Relaxed structures: Ge3As4

In Ge3As4, one Ge atom in 12 was replaced by Al, In or Ce. All runs used one cell of 28 atoms, in which the atoms and the lattice relaxed.

Ge3As4 (I-43d), relaxed in PBEsol (GPAW):
{"group": "I-43d", "cell": {"a": 8.56}, "sites": [["As", "16c", 0.0184, 0.0184, 0.0184], ["Ge", "12a", 0, 0.25, 0.375]]}

Ge3As4 (I-43d), relaxed in PBE (CP2K):
{"group": "I-43d", "cell": {"a": 8.762}, "sites": [["As", "16c", 0.0154, 0.0154, 0.0154], ["Ge", "12a", 0, 0.25, 0.375]]}

Al substituting for Ge in Ge3As4 (I-43d), 1 in 12, relaxed in r2SCAN (VASP):
{"group": "P-4", "cell": {"a": 8.793, "c": 8.39}, "sites": [["Al", "1b", 0, 0, 0.5], ["As", "4h", 0.0064, 0.2385, 0.1418], ["As", "4h", 0.0071, 0.2623, 0.6107], ["As", "4h", 0.2402, 0.5084, 0.8922], ["As", "4h", 0.261, 0.5045, 0.361], ["Ge", "1c", 0.5, 0.5, 0], ["Ge", "2g", 0, 0.5, 0.2524], ["Ge", "4h", 0.1269, 0.2521, 0.8744], ["Ge", "4h", 0.2464, 0.6251, 0.6259]]}

Al substituting for Ge in Ge3As4 (I-43d), 1 in 12, relaxed in PBEsol (GPAW):
{"group": "P-4", "cell": {"a": 8.853, "c": 7.876}, "sites": [["Al", "1b", 0, 0, 0.5], ["As", "4h", 0.0034, 0.2305, 0.1611], ["As", "4h", 0.0041, 0.2707, 0.5868], ["As", "4h", 0.2317, 0.5056, 0.9121], ["As", "4h", 0.2707, 0.5025, 0.3394], ["Ge", "1c", 0.5, 0.5, 0], ["Ge", "2g", 0, 0.5, 0.2557], ["Ge", "4h", 0.12, 0.2518, 0.873], ["Ge", "4h", 0.2475, 0.6186, 0.6252]]}

Al substituting for Ge in Ge3As4 (I-43d), 1 in 12, relaxed in PBE (CP2K):
{"group": "P-4", "cell": {"a": 8.99, "c": 8.224}, "sites": [["Al", "1b", 0, 0, 0.5], ["As", "4h", 0.0055, 0.2345, 0.1526], ["As", "4h", 0.0063, 0.2651, 0.5974], ["As", "4h", 0.2361, 0.5077, 0.9033], ["As", "4h", 0.2651, 0.504, 0.35], ["Ge", "1c", 0.5, 0.5, 0], ["Ge", "2g", 0, 0.5, 0.2533], ["Ge", "4h", 0.1253, 0.2517, 0.8737], ["Ge", "4h", 0.2466, 0.624, 0.6257]]}

Ce substituting for Ge in Ge3As4 (I-43d), 1 in 12, relaxed in r2SCAN (VASP):
{"group": "P-4", "cell": {"a": 9.27, "c": 7.712}, "sites": [["As", "4h", 0.0246, 0.7749, 0.1914], ["As", "4h", 0.0411, 0.7175, 0.6487], ["As", "4h", 0.2353, 0.5146, 0.3275], ["As", "4h", 0.2462, 0.491, 0.9053], ["Ce", "1b", 0, 0, 0.5], ["Ge", "1c", 0.5, 0.5, 0], ["Ge", "2g", 0, 0.5, 0.4743], ["Ge", "4h", 0.1116, 0.2475, 0.9136], ["Ge", "4h", 0.2876, 0.6174, 0.6253]]}

Ce substituting for Ge in Ge3As4 (I-43d), 1 in 12, relaxed in PBEsol (GPAW):
{"group": "P-4", "cell": {"a": 9.209, "c": 7.559}, "sites": [["As", "4h", 0.0256, 0.7732, 0.2009], ["As", "4h", 0.0449, 0.719, 0.6482], ["As", "4h", 0.2355, 0.5214, 0.3108], ["As", "4h", 0.241, 0.492, 0.9111], ["Ce", "1b", 0, 0, 0.5], ["Ge", "1c", 0.5, 0.5, 0], ["Ge", "2g", 0, 0.5, 0.4681], ["Ge", "4h", 0.1108, 0.2483, 0.9162], ["Ge", "4h", 0.2934, 0.6158, 0.6223]]}

Ce substituting for Ge in Ge3As4 (I-43d), 1 in 12, relaxed in PBE (CP2K):
{"group": "P-4", "cell": {"a": 9.397, "c": 7.785}, "sites": [["As", "4h", 0.0286, 0.7755, 0.1959], ["As", "4h", 0.0459, 0.7186, 0.6514], ["As", "4h", 0.2323, 0.5227, 0.3204], ["As", "4h", 0.2437, 0.4934, 0.9112], ["Ce", "1b", 0, 0, 0.5], ["Ge", "1c", 0.5, 0.5, 0], ["Ge", "2g", 0, 0.5, 0.4777], ["Ge", "4h", 0.1086, 0.2507, 0.9161], ["Ge", "4h", 0.2934, 0.6174, 0.6259]]}
